Relaxed structures: LaRhSn

Films of LaRhSn with (10-10) faces were cut to different thicknesses. Each has the bulk's composition, and bare surfaces. The in-plane lattice was held at the bulk's, and all atoms relaxed.

LaRhSn (P-62m), relaxed in r2SCAN:
{"group": "P-62m", "cell": {"a": 7.522, "c": 4.231}, "sites": [["La", "3f", 0, 0.5833, 0], ["Rh", "1a", 0, 0, 0], ["Rh", "2d", "1/3", "2/3", 0.5], ["Sn", "3g", 0, 0.2444, 0.5]]}

The (10-10) surface of LaRhSn (P-62m), 6.4 Å film, relaxed in r2SCAN:
9
Lattice="7.5209 0 0 0 4.2324 0 0 0 18.3541" pbc="T T F"
La 5.48 4.232 6.639
Rh 7.393 2.117 7.265
Sn 2.785 2.116 7.571
La 0.665 0 9.177
Rh 3.845 0 9.177
Sn 5.54 2.116 9.177
Sn 2.785 2.116 10.783
Rh 7.393 2.117 11.089
La 5.48 4.232 11.715

The (10-10) surface of LaRhSn (P-62m), 6.4 Å film, relaxed in PBEsol:
9
Lattice="7.42 0 0 0 4.2039 0 0 0 18.3541" pbc="T T F"
La 5.427 0.001 6.66
Rh 7.309 2.101 7.293
Sn 2.746 2.102 7.547
La 0.654 0 9.177
Rh 3.745 0 9.177
Sn 5.446 2.102 9.177
Sn 2.746 2.102 10.807
Rh 7.309 2.101 11.061
La 5.427 0.001 11.695

The (10-10) surface of LaRhSn (P-62m), 12.8 Å film, relaxed in r2SCAN:
18
Lattice="7.5209 0 0 0 4.2324 0 0 0 24.7715" pbc="T T F"
La 5.435 0 6.623
Rh 7.404 2.116 7.272
Sn 2.848 2.116 7.405
La 0.674 0 9.067
Rh 3.788 0 9.162
Sn 5.563 2.116 9.218
Sn 2.821 2.116 10.679
Rh 7.518 2.116 11.314
La 5.314 0 11.893
La 1.554 0 12.878
Rh 3.757 2.116 13.458
Sn 6.582 2.116 14.093
Rh 0.027 0 15.61
Sn 1.802 2.116 15.553
La 4.434 0 15.705
Sn 6.608 2.116 17.366
Rh 3.644 2.116 17.499
La 1.675 0 18.148

The (10-10) surface of LaRhSn (P-62m), 12.8 Å film, relaxed in PBEsol:
18
Lattice="7.42 0 0 0 4.2039 0 0 0 24.7715" pbc="T T F"
La 5.397 0 6.689
Rh 7.318 2.102 7.318
Sn 2.792 2.102 7.448
La 0.653 0 9.13
Rh 3.726 0 9.181
Sn 5.493 2.102 9.263
Sn 2.779 2.102 10.71
Rh 7.416 2.102 11.332
La 5.237 0 11.897
La 1.527 0 12.874
Rh 3.706 2.102 13.44
Sn 6.489 2.102 14.061
Sn 1.783 2.102 15.508
Rh 0.016 0 15.591
La 4.363 0 15.641
Sn 6.502 2.102 17.324
Rh 3.608 2.102 17.454
La 1.687 0 18.083

The (10-10) surface of LaRhSn (P-62m), 19.3 Å film, relaxed in r2SCAN:
27
Lattice="7.5209 0 0 0 4.2324 0 0 0 31.189" pbc="T T F"
La 5.445 0 6.56
Rh 7.408 2.116 7.204
Sn 2.861 2.116 7.358
La 0.677 0 9.007
Rh 3.791 0 9.125
Sn 5.574 2.116 9.155
Sn 2.809 2.116 10.632
Rh 7.51 2.116 11.287
La 5.315 0 11.826
La 1.553 0 12.856
Rh 3.756 2.116 13.431
Sn 6.604 2.116 14.01
Rh 0 0 15.594
La 4.384 0 15.594
Sn 1.823 2.116 15.594
Sn 6.604 2.116 17.179
Rh 3.756 2.116 17.758
La 1.553 0 18.333
La 5.315 0 19.363
Rh 7.51 2.116 19.902
Sn 2.809 2.116 20.557
Sn 5.574 2.116 22.034
Rh 3.791 0 22.064
La 0.677 0 22.182
Sn 2.861 2.116 23.831
Rh 7.408 2.116 23.985
La 5.445 0 24.629

The (10-10) surface of LaRhSn (P-62m), 19.3 Å film, relaxed in PBEsol:
27
Lattice="7.42 0 0 0 4.2039 0 0 0 31.189" pbc="T T F"
La 5.411 0 6.677
Rh 7.322 2.102 7.301
Sn 2.802 2.102 7.449
La 0.657 0 9.123
Rh 3.735 0 9.184
Sn 5.505 2.102 9.252
Sn 2.773 2.102 10.709
Rh 7.417 2.102 11.34
La 5.238 0 11.878
La 1.531 0 12.896
Rh 3.696 2.102 13.454
Sn 6.502 2.102 14.022
La 4.317 0 15.594
Rh 7.415 0 15.594
Sn 1.808 2.102 15.594
Sn 6.502 2.102 17.167
Rh 3.696 2.102 17.734
La 1.531 0 18.293
La 5.238 0 19.311
Rh 7.417 2.102 19.849
Sn 2.773 2.102 20.48
Sn 5.505 2.102 21.937
Rh 3.735 0 22.005
La 0.657 0 22.065
Sn 2.802 2.102 23.74
Rh 7.322 2.102 23.888
La 5.411 0 24.512
